Relaxed structures: MgSiAs2

In MgSiAs2, one Si atom in 8 was replaced by Fe or Se. All runs used one cell of 32 atoms, in which the atoms and the lattice relaxed.

MgSiAs2 (I-42d), relaxed in MS-PBEl (VASP):
{"group": "I-42d", "cell": {"a": 5.954, "c": 10.776}, "sites": [["As", "8d", 0.2124, 0.75, 0.625], ["Mg", "4a", 0, 0, 0], ["Si", "4b", 0, 0, 0.5]]}

MgSiAs2 (I-42d), relaxed in HISS (our DFT code):
{"group": "I-42d", "cell": {"a": 5.896, "c": 10.643}, "sites": [["As", "8d", 0.2115, 0.75, 0.625], ["Mg", "4a", 0, 0, 0], ["Si", "4b", 0, 0, 0.5]]}

Fe substituting for Si in MgSiAs2 (I-42d), 1 in 8, spin-polarized, relaxed in r2SCAN (our DFT code):
{"group": "I-4", "cell": {"a": 8.327, "c": 21.689}, "sites": [["As", "8g", 0.0149, 0.2353, 0.4394], ["As", "8g", 0.0178, 0.7322, 0.1879], ["As", "8g", 0.0187, 0.2296, 0.9366], ["As", "8g", 0.0232, 0.7312, 0.6856], ["Fe", "2d", 0, 0.5, 0.75], ["Mg", "4e", 0, 0, 0.2514], ["Mg", "4f", 0, 0.5, 0.5033], ["Mg", "8g", 0.2489, 0.2496, 0.6257], ["Si", "2a", 0, 0, 0], ["Si", "2b", 0, 0, 0.5], ["Si", "2c", 0, 0.5, 0.25], ["Si", "8g", 0.2457, 0.2525, 0.3764]]}

Fe substituting for Si in MgSiAs2 (I-42d), 1 in 8, spin-polarized, relaxed in MS-PBEl (VASP):
{"group": "I-4", "cell": {"a": 8.377, "c": 21.858}, "sites": [["As", "8g", 0.0152, 0.2346, 0.4392], ["As", "8g", 0.0183, 0.7319, 0.188], ["As", "8g", 0.019, 0.2293, 0.9367], ["As", "8g", 0.0239, 0.7295, 0.6857], ["Fe", "2d", 0, 0.5, 0.75], ["Mg", "4e", 0, 0, 0.2515], ["Mg", "4f", 0, 0.5, 0.5032], ["Mg", "8g", 0.2489, 0.25, 0.6259], ["Si", "2a", 0, 0, 0], ["Si", "2b", 0, 0, 0.5], ["Si", "2c", 0, 0.5, 0.25], ["Si", "8g", 0.246, 0.2527, 0.3764]]}

Fe substituting for Si in MgSiAs2 (I-42d), 1 in 8, spin-polarized, relaxed in HISS (our DFT code):
{"group": "I-4", "cell": {"a": 8.286, "c": 21.743}, "sites": [["As", "8g", 0.0164, 0.2353, 0.4401], ["As", "8g", 0.019, 0.731, 0.1878], ["As", "8g", 0.0197, 0.2281, 0.9367], ["As", "8g", 0.0221, 0.7328, 0.6835], ["Fe", "2d", 0, 0.5, 0.75], ["Mg", "4e", 0, 0, 0.2506], ["Mg", "4f", 0, 0.5, 0.5041], ["Mg", "8g", 0.2484, 0.7487, 0.3755], ["Si", "2a", 0, 0, 0], ["Si", "2b", 0, 0, 0.5], ["Si", "2c", 0, 0.5, 0.25], ["Si", "8g", 0.2452, 0.2532, 0.3768]]}

Se substituting for Si in MgSiAs2 (I-42d), 1 in 8, relaxed in r2SCAN (our DFT code):
{"group": "I-4", "cell": {"a": 8.386, "c": 21.747}, "sites": [["As", "8g", 0.0156, 0.2371, 0.4414], ["As", "8g", 0.0182, 0.7538, 0.6796], ["As", "8g", 0.0182, 0.73, 0.1872], ["As", "8g", 0.0218, 0.2278, 0.9366], ["Mg", "4e", 0, 0, 0.2479], ["Mg", "4f", 0, 0.5, 0.5059], ["Mg", "8g", 0.2448, 0.2509, 0.1221], ["Se", "2d", 0, 0.5, 0.75], ["Si", "2a", 0, 0, 0], ["Si", "2b", 0, 0, 0.5], ["Si", "2c", 0, 0.5, 0.25], ["Si", "8g", 0.2424, 0.2546, 0.3773]]}

Se substituting for Si in MgSiAs2 (I-42d), 1 in 8, relaxed in PBEsol (our DFT code):
{"group": "I-4", "cell": {"a": 8.407, "c": 21.519}, "sites": [["As", "8g", 0.0161, 0.237, 0.4415], ["As", "8g", 0.0175, 0.7528, 0.68], ["As", "8g", 0.0184, 0.7297, 0.1871], ["As", "8g", 0.022, 0.2275, 0.9364], ["Mg", "4e", 0, 0, 0.2475], ["Mg", "4f", 0, 0.5, 0.5064], ["Mg", "8g", 0.2445, 0.2511, 0.1218], ["Se", "2d", 0, 0.5, 0.75], ["Si", "2a", 0, 0, 0], ["Si", "2b", 0, 0, 0.5], ["Si", "2c", 0, 0.5, 0.25], ["Si", "8g", 0.2424, 0.2541, 0.3771]]}

Se substituting for Si in MgSiAs2 (I-42d), 1 in 8, relaxed in MS-PBEl (VASP):
{"group": "I-4", "cell": {"a": 8.435, "c": 21.933}, "sites": [["As", "8g", 0.0158, 0.2366, 0.4413], ["As", "8g", 0.0186, 0.7296, 0.1872], ["As", "8g", 0.0189, 0.7527, 0.6798], ["As", "8g", 0.0223, 0.2274, 0.9366], ["Mg", "4e", 0, 0, 0.2481], ["Mg", "4f", 0, 0.5, 0.5059], ["Mg", "8g", 0.245, 0.2507, 0.1222], ["Se", "2d", 0, 0.5, 0.75], ["Si", "2a", 0, 0, 0], ["Si", "2b", 0, 0, 0.5], ["Si", "2c", 0, 0.5, 0.25], ["Si", "8g", 0.2423, 0.2547, 0.3773]]}

Se substituting for Si in MgSiAs2 (I-42d), 1 in 8, relaxed in HISS (our DFT code):
{"group": "I-4", "cell": {"a": 8.356, "c": 21.639}, "sites": [["As", "8g", 0.0167, 0.2359, 0.4412], ["As", "8g", 0.019, 0.7519, 0.6801], ["As", "8g", 0.0191, 0.729, 0.1872], ["As", "8g", 0.0226, 0.2271, 0.9366], ["Mg", "4e", 0, 0, 0.2477], ["Mg", "4f", 0, 0.5, 0.5056], ["Mg", "8g", 0.245, 0.2508, 0.1222], ["Se", "2d", 0, 0.5, 0.75], ["Si", "2a", 0, 0, 0], ["Si", "2b", 0, 0, 0.5], ["Si", "2c", 0, 0.5, 0.25], ["Si", "8g", 0.2428, 0.2546, 0.3772]]}
